Relaxed structures: YNi4B

The amount of C in YNi4B was varied, by putting it in place of one B atom in cells of 36 and 24 atoms. In each cell the atoms and the lattice relaxed.

C substituting for B in YNi4B (P6/mmm), 16.7% C, relaxed in r2SCAN (VASP):
{"group": "R32", "cell": {"a": 8.571, "c": 20.6}, "sites": [["B", "6c", 0, 0, 0.1665], ["B", "9e", 0, 0.6612, 0.5], ["C", "3b", 0, 0, 0.5], ["Ni", "3a", 0, 0, 0], ["Ni", "6c", 0, 0, 0.3345], ["Ni", "9d", 0, 0.6634, 0], ["Ni", "18f", 0.0003, 0.8342, 0.4334], ["Ni", "18f", 0.0005, 0.8342, 0.7633], ["Ni", "18f", 0.0006, 0.8338, 0.9034], ["Y", "9d", 0, 0.3332, 0], ["Y", "9e", 0, 0.3348, 0.5]]}

C substituting for B in YNi4B (P6/mmm), 16.7% C, relaxed in PBEsol (VASP):
{"group": "R32", "cell": {"a": 8.513, "c": 20.549}, "sites": [["B", "6c", 0, 0, 0.1665], ["B", "9e", 0, 0.6605, 0.5], ["C", "3b", 0, 0, 0.5], ["Ni", "3a", 0, 0, 0], ["Ni", "6c", 0, 0, 0.3347], ["Ni", "9d", 0, 0.663, 0], ["Ni", "18f", 0.0003, 0.8342, 0.4334], ["Ni", "18f", 0.0004, 0.8342, 0.7629], ["Ni", "18f", 0.0005, 0.8337, 0.9038], ["Y", "9d", 0, 0.333, 0], ["Y", "9e", 0, 0.3348, 0.5]]}

C substituting for B in YNi4B (P6/mmm), 25% C, relaxed in r2SCAN (VASP):
{"group": "P-6m2", "cell": {"a": 4.953, "c": 13.69}, "sites": [["B", "1c", "1/3", "2/3", 0], ["B", "1d", "1/3", "2/3", 0.5], ["B", "1f", "2/3", "1/3", 0.5], ["C", "1e", "2/3", "1/3", 0], ["Ni", "2h", "1/3", "2/3", 0.2473], ["Ni", "2i", "2/3", "1/3", 0.249], ["Ni", "6n", 0.0001, 0.5, 0.395], ["Ni", "6n", 0.5015, 0.003, 0.1009], ["Y", "1a", 0, 0, 0], ["Y", "1b", 0, 0, 0.5], ["Y", "2g", 0, 0, 0.25]]}

C substituting for B in YNi4B (P6/mmm), 25% C, relaxed in PBEsol (VASP):
{"group": "P-6m2", "cell": {"a": 4.917, "c": 13.66}, "sites": [["B", "1c", "1/3", "2/3", 0], ["B", "1d", "1/3", "2/3", 0.5], ["B", "1f", "2/3", "1/3", 0.5], ["C", "1e", "2/3", "1/3", 0], ["Ni", "2h", "1/3", "2/3", 0.2472], ["Ni", "2i", "2/3", "1/3", 0.2488], ["Ni", "6n", 0.0001, 0.5001, 0.3943], ["Ni", "6n", 0.5016, 0.0032, 0.1012], ["Y", "1a", 0, 0, 0], ["Y", "1b", 0, 0, 0.5], ["Y", "2g", 0, 0, 0.25]]}
